Relaxed structures: TiRh5

Hydrostatic pressure was applied to TiRh5. The atoms and the lattice relaxed at each pressure.

TiRh5 (Cmmm), relaxed in vdW-DF3-opt2 (Quantum ESPRESSO):
{"group": "Cmmm", "cell": {"a": 3.81, "b": 11.512, "c": 3.816}, "sites": [["Rh", "2c", 0, 0.5, 0.5], ["Rh", "4i", 0, 0.3359, 0], ["Rh", "4j", 0, 0.1671, 0.5], ["Ti", "2a", 0, 0, 0]]}

TiRh5 (Cmmm), relaxed in LDA (VASP):
{"group": "Cmmm", "cell": {"a": 3.759, "b": 11.359, "c": 3.762}, "sites": [["Rh", "2c", 0, 0.5, 0.5], ["Rh", "4i", 0, 0.3353, 0], ["Rh", "4j", 0, 0.1673, 0.5], ["Ti", "2a", 0, 0, 0]]}

TiRh5 (Cmmm), relaxed in optB88-vdW (CP2K):
{"group": "Cmmm", "cell": {"a": 3.845, "b": 11.618, "c": 3.854}, "sites": [["Rh", "2c", 0, 0.5, 0.5], ["Rh", "4i", 0, 0.3363, 0], ["Rh", "4j", 0, 0.167, 0.5], ["Ti", "2a", 0, 0, 0]]}

TiRh5 (Cmmm), at 5 GPa, relaxed in r2SCAN (our DFT code):
{"group": "Cmmm", "cell": {"a": 3.781, "b": 11.423, "c": 3.79}, "sites": [["Rh", "2c", 0, 0.5, 0.5], ["Rh", "4i", 0, 0.3359, 0], ["Rh", "4j", 0, 0.1672, 0.5], ["Ti", "2a", 0, 0, 0]]}

TiRh5 (Cmmm), at 5 GPa, relaxed in PBEsol (our DFT code):
{"group": "Cmmm", "cell": {"a": 3.763, "b": 11.368, "c": 3.766}, "sites": [["Rh", "2c", 0, 0.5, 0.5], ["Rh", "4i", 0, 0.3353, 0], ["Rh", "4j", 0, 0.1672, 0.5], ["Ti", "2a", 0, 0, 0]]}

TiRh5 (Cmmm), at 5 GPa, relaxed in vdW-DF3-opt2 (Quantum ESPRESSO):
{"group": "Cmmm", "cell": {"a": 3.787, "b": 11.438, "c": 3.792}, "sites": [["Rh", "2c", 0, 0.5, 0.5], ["Rh", "4i", 0, 0.3358, 0], ["Rh", "4j", 0, 0.167, 0.5], ["Ti", "2a", 0, 0, 0]]}

TiRh5 (Cmmm), at 5 GPa, relaxed in LDA (VASP):
{"group": "Cmmm", "cell": {"a": 3.739, "b": 11.294, "c": 3.741}, "sites": [["Rh", "2c", 0, 0.5, 0.5], ["Rh", "4i", 0, 0.3352, 0], ["Rh", "4j", 0, 0.1672, 0.5], ["Ti", "2a", 0, 0, 0]]}

TiRh5 (Cmmm), at 5 GPa, relaxed in HSE06 (our DFT code):
{"group": "Cmmm", "cell": {"a": 3.757, "b": 11.36, "c": 3.784}, "sites": [["Rh", "2c", 0, 0.5, 0.5], ["Rh", "4i", 0, 0.3372, 0], ["Rh", "4j", 0, 0.1672, 0.5], ["Ti", "2a", 0, 0, 0]]}

TiRh5 (Cmmm), at 10 GPa, relaxed in r2SCAN (our DFT code):
{"group": "Cmmm", "cell": {"a": 3.76, "b": 11.359, "c": 3.768}, "sites": [["Rh", "2c", 0, 0.5, 0.5], ["Rh", "4i", 0, 0.3358, 0], ["Rh", "4j", 0, 0.1671, 0.5], ["Ti", "2a", 0, 0, 0]]}

TiRh5 (Cmmm), at 10 GPa, relaxed in PBEsol (our DFT code):
{"group": "Cmmm", "cell": {"a": 3.743, "b": 11.305, "c": 3.745}, "sites": [["Rh", "2c", 0, 0.5, 0.5], ["Rh", "4i", 0, 0.3352, 0], ["Rh", "4j", 0, 0.1671, 0.5], ["Ti", "2a", 0, 0, 0]]}

TiRh5 (Cmmm), at 10 GPa, relaxed in vdW-DF3-opt2 (Quantum ESPRESSO):
{"group": "Cmmm", "cell": {"a": 3.766, "b": 11.372, "c": 3.77}, "sites": [["Rh", "2c", 0, 0.5, 0.5], ["Rh", "4i", 0, 0.3357, 0], ["Rh", "4j", 0, 0.1668, 0.5], ["Ti", "2a", 0, 0, 0]]}

TiRh5 (Cmmm), at 10 GPa, relaxed in LDA (VASP):
{"group": "Cmmm", "cell": {"a": 3.721, "b": 11.236, "c": 3.722}, "sites": [["Rh", "2c", 0, 0.5, 0.5], ["Rh", "4i", 0, 0.3352, 0], ["Rh", "4j", 0, 0.1671, 0.5], ["Ti", "2a", 0, 0, 0]]}

TiRh5 (Cmmm), at 10 GPa, relaxed in HSE06 (our DFT code):
{"group": "Cmmm", "cell": {"a": 3.738, "b": 11.295, "c": 3.763}, "sites": [["Rh", "2c", 0, 0.5, 0.5], ["Rh", "4i", 0, 0.3371, 0], ["Rh", "4j", 0, 0.1671, 0.5], ["Ti", "2a", 0, 0, 0]]}

TiRh5 (Cmmm), at 15 GPa, relaxed in r2SCAN (our DFT code):
{"group": "Cmmm", "cell": {"a": 3.741, "b": 11.297, "c": 3.748}, "sites": [["Rh", "2c", 0, 0.5, 0.5], ["Rh", "4i", 0, 0.3357, 0], ["Rh", "4j", 0, 0.167, 0.5], ["Ti", "2a", 0, 0, 0]]}

TiRh5 (Cmmm), at 15 GPa, relaxed in PBEsol (our DFT code):
{"group": "Cmmm", "cell": {"a": 3.725, "b": 11.246, "c": 3.726}, "sites": [["Rh", "2c", 0, 0.5, 0.5], ["Rh", "4i", 0, 0.3352, 0], ["Rh", "4j", 0, 0.167, 0.5], ["Ti", "2a", 0, 0, 0]]}

TiRh5 (Cmmm), at 15 GPa, relaxed in vdW-DF3-opt2 (Quantum ESPRESSO):
{"group": "Cmmm", "cell": {"a": 3.747, "b": 11.31, "c": 3.75}, "sites": [["Rh", "2c", 0, 0.5, 0.5], ["Rh", "4i", 0, 0.3356, 0], ["Rh", "4j", 0, 0.1667, 0.5], ["Ti", "2a", 0, 0, 0]]}

TiRh5 (Cmmm), at 15 GPa, relaxed in LDA (VASP):
{"group": "Cmmm", "cell": {"a": 3.704, "b": 11.181, "c": 3.704}, "sites": [["Rh", "2c", 0, 0.5, 0.5], ["Rh", "4i", 0, 0.3352, 0], ["Rh", "4j", 0, 0.167, 0.5], ["Ti", "2a", 0, 0, 0]]}

TiRh5 (Cmmm), at 15 GPa, relaxed in HSE06 (our DFT code):
{"group": "Cmmm", "cell": {"a": 3.719, "b": 11.238, "c": 3.743}, "sites": [["Rh", "2c", 0, 0.5, 0.5], ["Rh", "4i", 0, 0.3369, 0], ["Rh", "4j", 0, 0.167, 0.5], ["Ti", "2a", 0, 0, 0]]}

TiRh5 (Cmmm), at 15 GPa, relaxed in HISS (our DFT code):
{"group": "Cmmm", "cell": {"a": 3.708, "b": 11.201, "c": 3.741}, "sites": [["Rh", "2c", 0, 0.5, 0.5], ["Rh", "4i", 0, 0.3373, 0], ["Rh", "4j", 0, 0.1669, 0.5], ["Ti", "2a", 0, 0, 0]]}

TiRh5 (Cmmm), at 15 GPa, relaxed in optB88-vdW (CP2K):
{"group": "Cmmm", "cell": {"a": 3.779, "b": 11.405, "c": 3.784}, "sites": [["Rh", "2c", 0, 0.5, 0.5], ["Rh", "4i", 0, 0.3359, 0], ["Rh", "4j", 0, 0.1667, 0.5], ["Ti", "2a", 0, 0, 0]]}
